Hf3V2Se6Te4 (P3m1)

This crystal was built from Hf3Ti2Se6Te4 (P3m1; itself made from HfSe2 by substitution) by replacing Ti by V.

Method
We optimised the atoms and lattice with plane-wave PBE+D3(BJ) in GPAW, keeping the symmetry.

Computing times, on virtual CPUs of a shared server
Method | k-points | One run
PBE+D3(BJ) (GPAW) | 10×10×1 | 6.2 min on 8 CPUs
One run is the wall time to compute the 15-atom cell from scratch, at fixed geometry with those k-points, plus any analysis of its bands, orbitals and charges, which differs between methods.

The density of states is a broadened average over interpolated bands, and can be 20% or more from the value at the Fermi level itself. Bulk Hf3V2Se6Te4 was computed with parallel spins. At its relaxed geometry under PBE+D3(BJ), one antiparallel start ends within 15 meV per magnetic atom, so the true order is left open.

Structure
The crystal is trigonal (P3m1). Its primitive cell in POSCAR format:
Hf3V2Se6Te4
1.0
3.6551 0 0
-1.8275 3.1654 0
0 0 31.0777
V Se Te Hf
2 6 4 3
Direct
0 0 0.2098
0 0 0.5954
0.3333 0.6667 0.0573
0.6667 0.3333 0.3431
0.3333 0.6667 0.2529
0.3333 0.6667 0.4473
0.6667 0.3333 0.744
0.6667 0.3333 0.9531
0.6667 0.3333 0.1533
0.6667 0.3333 0.5413
0.3333 0.6667 0.6496
0.3333 0.6667 0.8575
0 0 0.0053
0 0 0.3951
0 0 0.7951

Properties
Formation energy (eV/atom): PBE+D3(BJ) gives −0.887
Spin moment per atom (μB): PBE+D3(BJ) gives 0.14
Volume per atom (Å³): PBE+D3(BJ) gives 23.97
Density of states within 0.4 eV of E_F (states/eV per atom): PBE+D3(BJ) gives 0.43

It has no band gap in PBE+D3(BJ), and the states at the Fermi level are mainly V d.